SrCa3Ge2S8 (C2)

This crystal was modelled from Ca2GeS4 (Fddd) by replacing 25% of the Ca by Sr in an ordered pattern.

How was it computed?
We optimised the atoms and lattice with plane-wave HSE06 in VASP, keeping the symmetry. For comparison we relaxed it with r2SCAN (VASP) and the machine-learned potential PET-OMat-S.

Computing times, on virtual CPUs of a shared Intel Xeon server
Method | k-points | One run
HSE06 (VASP) | 2×2×2 | not given
r2SCAN (VASP) | 4×4×4 | not given
GLLB-SC (GPAW) | 4×4×4 | 19 min on 2 CPUs
LMBJ (VASP) | 4×4×4 | not given
r2SCAN0 (VASP) | 3×3×3 | not given
PET-OMat-S | n/a | under 1 s on 1 CPU
One run is the wall time to compute the 14-atom cell from scratch, at fixed geometry with those k-points, plus any analysis of its bands, orbitals and charges, which differs between methods. Semilocal runs correct the energies, forces and stresses of HSE06 (VASP) for a coarse k-mesh, and a single run's time leaves them out.

The formation energy's elemental references include the S8 molecule. The HSE06 k-mesh is coarse, which can put its gap about 0.05 eV off.

Where are the atoms?
The crystal is monoclinic (C2). Its primitive cell in extended XYZ format, in Å:
14
Lattice="-0.0048 6.1529 7.6774 3.8112 0 7.675 3.816 6.1529 -0.0024" pbc="T T T"
S 5.047 4.752 8.856
S 4.392 10.575 10.376
S 2.502 7.584 8.745
S 6.895 7.806 10.288
S 5.12 7.584 6.605
S 4.538 7.806 12.737
S 2.576 4.752 6.494
S 7.042 10.575 12.649
Sr 1.906 0.71 3.838
Ca 3.811 2.462 7.675
Ca 1.906 5.509 3.838
Ca 3.811 9.878 7.675
Ge 5.717 9.213 11.513
Ge 3.811 6.162 7.675

What is known of its stability?
At 0 K, PET-OMat-S finds no imaginary vibration in a supercell of 56 atoms.

What does the calculation predict?
Property | Method and value
Band gap (eV) | HSE06 gives 3.27, r2SCAN gives 2.51
Formation energy (eV/atom) | HSE06 gives −1.473, r2SCAN gives −1.570, PET-OMat-S gives −1.369
Volume per atom (Å³) | HSE06 gives 25.75, r2SCAN gives 25.74, PET-OMat-S gives 26.14
Bulk modulus (GPa) | PET-OMat-S gives 42
Harmonic-mean electron mass (m_e) | r2SCAN gives 0.618

In HSE06 the conduction edge is mainly Ge s, S p and Ca d. r2SCAN0 typically makes a semiconductor's gap 0.7 eV too wide. The hybrid r2SCAN0 in the program VASP disagrees on the band gap, giving 4.17 eV.